Relaxed structures: Fe5Ni7

Films of Fe5Ni7 with (100) faces were cut to different thicknesses. Each has the bulk's composition, and bare surfaces. The in-plane lattice was held at the bulk's, and all atoms relaxed.

Fe5Ni7 (C2/m), spin-polarized, relaxed in r2SCAN:
{"group": "C2/m", "cell": {"a": 10.713, "b": 3.434, "c": 7.242, "beta": 90.47}, "sites": [["Fe", "2a", 0, 0, 0], ["Fe", "4i", 0.1617, 0.5, 0.5077], ["Fe", "4i", 0.1685, 0, 0.2433], ["Ni", "2c", 0, 0, 0.5], ["Ni", "4i", 0.0024, 0.5, 0.2501], ["Ni", "4i", 0.1657, 0, 0.7507], ["Ni", "4i", 0.1673, 0.5, 0.0013]]}

The (100) surface of Fe5Ni7 (C2/m), 5.3 Å film, spin-polarized, relaxed in PBEsol:
12
Lattice="7.072 0 0 0 3.473 0 0 0 16.5231" pbc="T T F"
Fe 3.686 0 6.529
Fe 1.747 1.736 6.485
Ni 0.026 0 6.582
Ni 5.368 1.736 6.608
Ni 1.868 0 8.187
Ni 5.317 0 8.336
Fe 0.057 1.736 8.262
Ni 3.593 1.736 8.262
Ni 0.087 0 9.941
Ni 1.817 1.736 9.915
Fe 3.499 0 9.995
Fe 5.439 1.736 10.038

The (100) surface of Fe5Ni7 (C2/m), 5.3 Å film, spin-polarized, relaxed in r2SCAN:
12
Lattice="7.243 0 0 0 3.4333 0 0 0 16.5231" pbc="T T F"
Fe 1.768 1.717 6.417
Fe 3.794 0 6.512
Ni 0.021 0 6.556
Ni 5.506 1.717 6.613
Ni 1.918 0 8.16
Fe 0.058 1.717 8.262
Ni 3.68 1.717 8.262
Ni 5.441 0 8.363
Ni 1.853 1.717 9.91
Ni 0.095 0 9.968
Fe 3.565 0 10.011
Fe 5.591 1.717 10.106

The (100) surface of Fe5Ni7 (C2/m), 10.5 Å film, spin-polarized, relaxed in PBEsol:
24
Lattice="7.072 0 0 0 3.473 0 0 0 21.7744" pbc="T T F"
Fe 3.692 0 6.533
Fe 1.729 1.736 6.519
Ni 0.034 0 6.59
Ni 5.378 1.736 6.603
Ni 1.846 0 8.209
Ni 3.577 1.736 8.223
Ni 5.337 0 8.301
Fe 0.061 1.736 8.274
Ni 0.07 0 10.019
Fe 3.558 0 9.98
Ni 1.849 1.736 10.006
Fe 5.415 1.736 10.036
Fe 1.827 0 11.738
Ni 5.393 0 11.768
Ni 0.1 1.736 11.756
Fe 3.683 1.736 11.794
Fe 0.109 0 13.5
Ni 1.905 1.736 13.473
Ni 3.665 0 13.552
Ni 5.396 1.736 13.565
Ni 1.864 0 15.171
Ni 0.136 1.736 15.185
Fe 3.55 1.736 15.242
Fe 5.513 0 15.255

The (100) surface of Fe5Ni7 (C2/m), 10.5 Å film, spin-polarized, relaxed in r2SCAN:
24
Lattice="7.243 0 0 0 3.4333 0 0 0 21.7744" pbc="T T F"
Fe 1.725 1.717 6.441
Ni 0.026 0 6.505
Fe 3.844 0 6.47
Ni 5.524 1.717 6.549
Ni 1.894 0 8.14
Fe 0.079 1.717 8.224
Ni 3.667 1.717 8.159
Ni 5.465 0 8.263
Fe 3.637 0 9.942
Ni 0.068 0 10.01
Ni 1.89 1.717 9.982
Fe 5.556 1.717 10.025
Fe 1.861 0 11.75
Ni 5.527 0 11.793
Ni 0.107 1.717 11.765
Fe 3.78 1.717 11.832
Ni 1.952 1.717 13.511
Fe 0.095 0 13.551
Ni 3.75 0 13.615
Ni 5.523 1.717 13.634
Ni 1.893 0 15.225
Fe 5.692 0 15.333
Ni 0.148 1.717 15.269
Fe 3.573 1.717 15.304

The (100) surface of Fe5Ni7 (C2/m), 15.8 Å film, spin-polarized, relaxed in PBEsol:
36
Lattice="7.072 0 0 0 3.473 0 0 0 27.0258" pbc="T T F"
Fe 3.692 0 6.527
Fe 1.728 1.736 6.509
Ni 0.034 0 6.58
Ni 5.378 1.736 6.595
Ni 1.845 0 8.205
Ni 3.576 1.736 8.216
Ni 5.337 0 8.295
Fe 0.063 1.736 8.266
Ni 0.072 0 10.016
Fe 3.555 0 9.977
Ni 1.847 1.736 10.003
Fe 5.416 1.736 10.03
Fe 1.82 0 11.748
Ni 5.397 0 11.765
Ni 0.102 1.736 11.76
Fe 3.675 1.736 11.797
Fe 0.113 0 13.513
Ni 3.649 0 13.513
Ni 1.883 1.736 13.496
Ni 5.416 1.736 13.53
Fe 3.624 1.736 15.229
Ni 1.902 0 15.261
Fe 5.479 0 15.278
Ni 0.125 1.736 15.265
Ni 0.155 0 17.01
Fe 3.744 0 17.049
Fe 1.883 1.736 16.995
Ni 5.451 1.736 17.023
Ni 1.962 0 18.731
Ni 5.454 0 18.821
Fe 0.163 1.736 18.759
Ni 3.722 1.736 18.809
Ni 0.192 0 20.445
Ni 1.921 1.736 20.43
Fe 3.607 0 20.499
Fe 5.57 1.736 20.517

The (100) surface of Fe5Ni7 (C2/m), 15.8 Å film, spin-polarized, relaxed in r2SCAN:
36
Lattice="7.243 0 0 0 3.4333 0 0 0 27.0258" pbc="T T F"
Fe 3.85 0 6.42
Fe 1.726 1.717 6.387
Ni 0.029 0 6.454
Ni 5.531 1.717 6.496
Ni 1.902 0 8.089
Ni 3.673 1.717 8.107
Ni 5.47 0 8.212
Fe 0.087 1.717 8.173
Fe 3.64 0 9.892
Ni 1.9 1.717 9.931
Ni 0.077 0 9.96
Fe 5.564 1.717 9.973
Fe 1.864 0 11.709
Ni 5.541 0 11.741
Ni 0.114 1.717 11.722
Fe 3.775 1.717 11.783
Fe 0.116 0 13.513
Ni 3.738 0 13.513
Ni 1.925 1.717 13.489
Ni 5.55 1.717 13.537
Fe 3.7 1.717 15.242
Ni 1.935 0 15.285
Fe 5.612 0 15.317
Ni 0.118 1.717 15.303
Ni 0.155 0 17.066
Fe 3.835 0 17.134
Fe 1.912 1.717 17.053
Ni 5.575 1.717 17.095
Ni 2.005 0 18.813
Ni 5.574 0 18.937
Fe 0.145 1.717 18.853
Ni 3.802 1.717 18.919
Ni 1.944 1.717 20.53
Ni 0.203 0 20.571
Fe 3.625 0 20.606
Fe 5.749 1.717 20.639
